Relaxed structures: VPtNi

Films of VPtNi with (001) faces were cut to different thicknesses. Each has the bulk's composition, and bare surfaces. Indices refer to the conventional cell of the ordered crystal (C2/c). The in-plane lattice was held at the bulk's, and all atoms relaxed.

The (001) surface of VPtNi (C2/c), 4.3 Å film, relaxed in PBEsol (VASP):
6
Lattice="4.5392 0 0 -2.2392 3.9134 0 0 0 15.1368" pbc="T T F"
Pt -1.122 3.426 6.496
Ni 3.305 0.808 6.599
V 1.055 2.12 6.579
Ni -0.335 1.935 8.538
V 1.915 0.623 8.558
Pt 1.853 3.23 8.641

The (001) surface of VPtNi (C2/c), 6.4 Å film, relaxed in PBEsol (VASP):
9
Lattice="4.5392 0 0 -2.2392 3.9134 0 0 0 17.2736" pbc="T T F"
Pt -1.141 3.459 6.484
Ni 3.326 0.852 6.613
V 1.035 2.151 6.557
V 1.835 0.728 8.637
Ni -0.415 2.038 8.637
Pt 1.804 3.308 8.637
Ni 2.697 1.95 10.661
V 0.417 3.231 10.717
Pt 0.442 0.692 10.79

The (001) surface of VPtNi (C2/c), 8.5 Å film, relaxed in PBEsol (VASP):
12
Lattice="4.5392 0 0 -2.2392 3.9134 0 0 0 19.4104" pbc="T T F"
V 1.036 2.123 6.547
Pt -1.129 3.42 6.487
Ni 3.338 0.82 6.608
V 1.828 0.709 8.612
Ni -0.438 2.015 8.634
Pt 1.799 3.29 8.634
Pt 0.387 0.825 10.776
Ni 2.623 2.099 10.776
V 0.357 3.405 10.798
Ni -1.153 3.294 12.802
Pt 3.314 0.694 12.924
V 1.149 1.991 12.864

The (001) surface of VPtNi (C2/c), 10.7 Å film, relaxed in PBEsol (VASP):
15
Lattice="4.5392 0 0 -2.2392 3.9134 0 0 0 21.5471" pbc="T T F"
Pt -1.115 3.395 6.49
Ni 3.356 0.802 6.609
V 1.061 2.098 6.564
V 1.843 0.721 8.601
Ni -0.422 2.016 8.64
Pt 1.822 3.288 8.641
Pt 0.382 0.807 10.774
Ni 2.63 2.093 10.774
V 0.354 3.388 10.774
Pt 3.251 0.791 12.907
V 1.048 2.11 12.946
Ni -1.222 3.414 12.908
Ni 1.885 3.373 14.938
V 1.84 0.738 14.983
Pt -0.385 2.118 15.057
